WSnMo2S8 (P-6m2)

This crystal was modelled from WTiMo2S8 (P-6m2; itself made from MoS2 by substitution) by replacing Ti by Sn.

Method
The geometry is from rev-vdW-DF2 (VASP, 500 eV cutoff) under symmetry constraints.

Computing times, on virtual CPUs of a shared Intel Xeon server
Method | k-points | One run
rev-vdW-DF2 (VASP) | 12×12×2 | 2.7 min on 16 CPUs
HSEsol (VASP) | 7×7×1 | 7.7 min on 16 CPUs
One run is the wall time to compute the 12-atom cell from scratch, at fixed geometry with those k-points, plus any analysis of its bands, orbitals and charges, which differs between methods.

The formation energy's elemental references include the S8 molecule. The density of states is a broadened average over interpolated bands, and can be 20% or more from the value at the Fermi level itself.

Properties
Property | rev-vdW-DF2
Formation energy (eV/atom) | −0.733
Volume per atom (Å³) | 18.94
Density of states within 0.4 eV of E_F (states/eV per atom) | 0.09

It has no band gap in rev-vdW-DF2, and the states at the Fermi level are mainly S p.

Structure
The crystal is hexagonal, P-6m2 (No. 187), with a = 3.275 Å, c = 24.468 Å. Its sites are S 2h (1/3, 2/3, 0.1880), 2i (2/3, 1/3, 0.0684), 2h (1/3, 2/3, 0.3134), 2i (2/3, 1/3, 0.4370); Sn 1c (1/3, 2/3, 0); Mo 2i (2/3, 1/3, 0.2507); W 1d (1/3, 2/3, 1/2).